Relaxed structures: In2Ge2O7

Films of In2Ge2O7 with (110) faces were cut to different thicknesses. Each has the bulk's composition, and bare surfaces. The in-plane lattice was held at the bulk's, and all atoms relaxed.

The (110) surface of In2Ge2O7 (C2/m), 15.9 Å film, relaxed in PBE (GPAW):
33
Lattice="5.0254 0.0002 0 -0.7228 5.5703 0 0 0 28.0161" pbc="T T F"
O 3.441 3.68 6.373
O 1.618 1.147 6.636
In -0.128 4.965 7.178
Ge 2.453 2.552 7.381
O 1.255 3.655 8.218
O 3.619 2.028 8.632
O 4.247 5.157 9.166
Ge 4.022 0.893 9.938
In 0.677 3.934 10.313
O 2.576 0.208 10.739
O -0.044 2.011 10.962
O 2.143 3.134 11.821
O -0.537 4.996 11.832
In 1.428 1.157 12.374
Ge 3.145 4.282 12.757
O 2.14 5.509 13.588
O 3.959 3.363 14.008
O 0.753 1.217 14.428
Ge -0.253 2.444 15.259
In 1.464 5.569 15.642
O 3.43 1.73 16.184
O 0.749 3.592 16.195
O 2.937 4.716 17.054
O 1.039 0.948 17.278
In 2.215 2.792 17.703
Ge 4.619 0.264 18.078
O 3.671 1.569 18.85
O 4.299 4.698 19.384
O 1.637 3.071 19.799
Ge 0.439 4.174 20.635
In 3.021 1.761 20.838
O 1.997 0.009 21.38
O 4.477 3.046 21.643
